Trigonal YAlO3 from first principles

YAlO3 was built from GaAlO3 (R3m; itself made from Al2O3 by substitution) by replacing Ga by Y.

Structure relaxed by PBEsol in the program VASP. Also run on that structure: the hybrid HSE06 (VASP). Relaxed separately: the machine-learned potential SevenNet-0 and SCAN (VASP).

Computing times, on virtual CPUs of a shared server
Method | k-points | One run
PBEsol (VASP) | 9×9×9 | 51 s on 1 CPU
SCAN (VASP) | 9×9×9 | 3.3 min on 1 CPU
HSE06 (VASP) | 5×5×5 | 8.5 min on 4 CPUs
SevenNet-0 | n/a | under 1 s on 1 CPU
One run is the wall time to compute the 5-atom cell from scratch, at fixed geometry with those k-points, plus any analysis of its bands, orbitals and charges, which differs between methods.

The HSE06 k-mesh misses a band edge, which was reached by a step of 0.08 eV along the PBEsol bands.

Property | Method and value
Band gap (eV) | PBEsol gives 3.82, HSE06 gives 5.61, SCAN gives 4.54
Formation energy (eV/atom) | PBEsol gives −3.321, SevenNet-0 gives −3.228
Volume per atom (Å³) | PBEsol gives 11.71, SevenNet-0 gives 12.13, SCAN gives 11.73
Mean static permittivity | PBEsol gives 12.5
Bulk modulus (GPa) | PBEsol gives 182, SevenNet-0 gives 169
Harmonic-mean electron mass (m_e) | PBEsol gives 0.406
Long-wavelength refractive index | PBEsol gives 1.96
Shear modulus (GPa) | PBEsol gives 80, SevenNet-0 gives 68
Debye temperature from elasticity (K) | PBEsol gives 607, SevenNet-0 gives 567
Highest TO phonon at Γ (cm⁻¹) | PBEsol gives 674, SevenNet-0 gives 676

In PBEsol the gap is indirect; the valence edge is mainly O p; the conduction edge is mainly O s and Al s.

A sample of this composition has been made, with a cell that fits Pnma (quoted by Hernández-Rodríguez et al., 2017).

At 0 K, PBEsol finds no imaginary vibration at the zone centre.

The crystal is trigonal (R3m). Its primitive cell in extended XYZ format, in Å:
5
Lattice="1.7089 2.96 0 -1.7089 2.96 0 0 -1.9733 5.7884" pbc="T T T"
O 0 3.947 5.195
O 0 1.973 1.354
O 0 0 3.486
Al 0 0 5.324
Y 0 3.947 2.533

Y has 7 O at 2.19 to 2.66 Å; Al has 5 O at 1.82 to 1.98 Å.